Si6GeC3Sn2 (Cm)

This crystal was modelled from Si3Ge2Sn (Cm; itself made from Si by substitution) by replacing 75% of the Ge by C in an ordered pattern.

The geometry is from r2SCAN (VASP, 520 eV cutoff) under symmetry constraints. Values from the machine-learned potential PET-OMat-S follow a separate relaxation.

Computing times, on virtual CPUs of a shared server
Method | k-points | One run
r2SCAN (VASP) | 7×4×7 | not given
r2SCAN (GPAW) | 7×4×7 | 7.6 min on 8 CPUs
rSCAN (GPAW) | 7×4×7 | 9 min on 6 CPUs
PET-OMat-S | n/a | under 1 s on 1 CPU
One run is the wall time to compute the 12-atom cell from scratch, at fixed geometry with those k-points, plus any analysis of its bands, orbitals and charges, which differs between methods.

An atom moved by 1.0 Å as the cell relaxed, so its bonds may not be those that it was built with. The cell's proportions changed by 30% as it relaxed. The density of states is a broadened average over interpolated bands, and can be 20% or more from the value at the Fermi level itself. The orbitals' densities at the program's own Fermi level add up to more than the r2SCAN density of states. Two such values in three are over 10% too low, and some by half. In a related crystal, the density of states within 0.4 eV of E_F still moved on a denser k-mesh. The formation energy's elemental references include diamond-cubic C.

The crystal is monoclinic (Cm). Its primitive cell in POSCAR format:
Si6GeC3Sn2
1.0
0 3.6063 0
-1.9285 0 6.3132
9.1706 -1.8032 -0.0009
Si Ge C Sn
6 1 3 2
Direct
0.7895 0.1151 0.579
0.0656 0.421 0.1313
0.493 0.2731 0.986
0.7806 0.6121 0.5613
0.1997 0.5895 0.3994
0.4045 0.9436 0.8089
0.4003 0.4605 0.8006
0.8385 0.4101 0.677
0.4612 0.758 0.9224
0.8472 0.9109 0.6944
0.1892 0.9775 0.3783
0.0307 0.7788 0.0613

At 0 K, PET-OMat-S finds no imaginary vibration in a supercell of 48 atoms. In r2SCAN it is unstable against its elements.

Method | Formation energy (eV/atom) | Volume per atom (Å³) | Bulk modulus (GPa) | Density of states within 0.4 eV of E_F (states/eV per atom)
r2SCAN | 0.357 | 17.40 | n/a | 0.09
PET-OMat-S | 0.353 | 17.63 | 88 | n/a

It has no band gap in r2SCAN.